Relaxed structures: RuCoNi

Films of RuCoNi with (010) faces were cut to different thicknesses. Each has the bulk's composition, and bare surfaces. Indices refer to the conventional cell of the ordered crystal (Pmm2). The in-plane lattice was held at the bulk's, and all atoms relaxed.

The (010) surface of RuCoNi (Pmm2), 5.3 Å film, spin-polarized, relaxed in PBEsol (VASP):
9
Lattice="7.5256 0 0 0 2.573 0 0 0 16.5588" pbc="T T F"
Ru 4.998 0 6.494
Co 0.075 0 6.585
Ni 2.496 0 6.654
Co 1.224 1.286 8.279
Ni 3.752 1.286 8.279
Ru 6.282 1.286 8.279
Ni 2.496 0 9.905
Co 0.075 0 9.974
Ru 4.998 0 10.065

The (010) surface of RuCoNi (Pmm2), 8.9 Å film, spin-polarized, relaxed in PBEsol (VASP):
15
Lattice="7.5256 0 0 0 2.573 0 0 0 20.1177" pbc="T T F"
Ru 4.987 0 6.507
Co 0.111 0 6.593
Ni 2.478 0 6.646
Ru 6.287 1.286 8.244
Co 1.242 1.286 8.301
Ni 3.712 1.286 8.265
Co 0.074 0 10.059
Ni 2.493 0 10.059
Ru 5.007 0 10.059
Co 1.242 1.286 11.816
Ni 3.712 1.286 11.853
Ru 6.287 1.286 11.874
Co 0.111 0 13.524
Ni 2.478 0 13.472
Ru 4.987 0 13.611

The (010) surface of RuCoNi (Pmm2), 12.5 Å film, spin-polarized, relaxed in PBEsol (VASP):
21
Lattice="7.5256 0 0 0 2.573 0 0 0 23.6765" pbc="T T F"
Ru 4.983 0 6.512
Co 0.102 0 6.592
Ni 2.475 0 6.644
Ru 6.283 1.286 8.246
Co 1.242 1.286 8.294
Ni 3.709 1.286 8.264
Co 0.094 0 10.058
Ni 2.491 0 10.055
Ru 5.005 0 10.076
Co 1.26 1.286 11.838
Ni 3.675 1.286 11.838
Ru 6.319 1.286 11.838
Co 0.094 0 13.618
Ni 2.491 0 13.622
Ru 5.005 0 13.601
Co 1.242 1.286 15.382
Ni 3.709 1.286 15.412
Ru 6.283 1.286 15.43
Ni 2.475 0 17.033
Co 0.102 0 17.085
Ru 4.983 0 17.165
